Triclinic Cd3Zn2S3TeSe from first principles

This crystal was derived from Cd3Zn2S3Se2 (Cm; itself made from CdS by substitution) by replacing 50% of the Se by Te in an ordered pattern.

Method
The geometry is from PBEsol (VASP, 450 eV cutoff). Single-point runs followed with the hybrid HSEsol (VASP).

Computing times, on virtual CPUs of a shared server
Method | k-points | One run
PBEsol (VASP) | 3×3×2 | 5.6 min on 2 CPUs
r2SCAN+D4 (VASP) | 3×3×2 | 5.3 min on 12 CPUs
HSEsol (VASP) | 2×2×1 | 7.1 min on 6 CPUs
One run is the wall time to compute the 20-atom cell from scratch, at fixed geometry with those k-points, plus any analysis of its bands, orbitals and charges, which differs between methods.

Spin-orbit coupling is left out of the properties listed below, though the crystal holds Te. The formation energy's elemental references include the S8 molecule.

Structure
The crystal is triclinic (P1). Its primitive cell in POSCAR format:
Cd3Zn2S3TeSe
1.0
-3.2583 -2.0546 -5.9074
0.0011 -8.2228 0.0009
-6.875 2.056 5.9195
S Zn Te Se Cd
6 4 2 2 6
Direct
0.7628 0.0053 0.7769
0.7574 0.5029 0.7754
0.339 0.908 0.9732
0.3378 0.4097 0.9733
0.9361 0.2957 0.1196
0.9304 0.7971 0.1171
0.9966 0.4996 0.0003
0.0018 0.0019 0.0026
0.6142 0.3833 0.1796
0.61 0.9011 0.181
0.5718 0.6899 0.3367
0.1571 0.1006 0.5512
0.5668 0.192 0.3279
0.1627 0.5953 0.5559
0.1721 0.787 0.3685
0.1903 0.3047 0.3655
0.8047 0.7051 0.6266
0.7746 0.2099 0.612
0.4106 0.105 0.8318
0.4032 0.6061 0.8247

Properties
Band gap (eV): PBEsol gives 0.78, HSEsol gives 1.75
Formation energy (eV/atom): PBEsol gives −0.586
Volume per atom (Å³): PBEsol gives 24.63

In PBEsol the gap is direct in this ordered cell; the valence edge is mainly Te p, Se p and S p.

Stability
At 0 K, the machine-learned potential PET-OMAD-S finds no imaginary vibration in a supercell of 80 atoms.